Trigonal HgGe2SnTe5 from first principles

HgGe2SnTe5 was derived from ZnGe2SnTe5 (P3m1; itself made from Ge2Sb2Te5 by substitution) by replacing Zn by Cu, then replacing Cu by Hg.

We optimised the atoms and lattice with plane-wave rev-vdW-DF2 in VASP, keeping the symmetry.

Computing times, on virtual CPUs of a shared server
Method | k-points | One run
rev-vdW-DF2 (VASP) | 9×9×2 | 3.1 min on 8 CPUs
r2SCAN+rVV10 (VASP) | 9×9×2 | 18 min on 4 CPUs
One run is the wall time to compute the 9-atom cell from scratch, at fixed geometry with those k-points, plus any analysis of its bands, orbitals and charges, which differs between methods.

A machine-learned potential finds that this structure, once disturbed, distorts and gains at least 11 meV per atom. The density of states is a broadened average over interpolated bands, and can be 20% or more from the value at the Fermi level itself.

data_HgGe2SnTe5
_symmetry_space_group_name_H-M 'P3m1'
_symmetry_Int_Tables_number 156
_cell_length_a 4.292
_cell_length_b 4.292
_cell_length_c 16.184
_cell_angle_alpha 90
_cell_angle_beta 90
_cell_angle_gamma 120
loop_
_atom_site_label
_atom_site_fract_x
_atom_site_fract_y
_atom_site_fract_z
Hg1 0 0 0.3263
Ge1 0.3333 0.6667 0.8976
Ge2 0.6667 0.3333 0.1086
Sn1 0 0 0.6702
Te1 0 0 0.0042
Te2 0.6667 0.3333 0.7992
Te3 0.3333 0.6667 0.2072
Te4 0.3333 0.6667 0.5656
Te5 0.6667 0.3333 0.421

Property | rev-vdW-DF2
Formation energy (eV/atom) | −0.078
Volume per atom (Å³) | 28.68
Density of states at E_F (states/eV per atom) | 0.58

It has no band gap in rev-vdW-DF2, and the states at the Fermi level are mainly Te p. Local-orbital optB88-vdW in the program CP2K disagrees on the volume per atom, giving 30.78 Å³.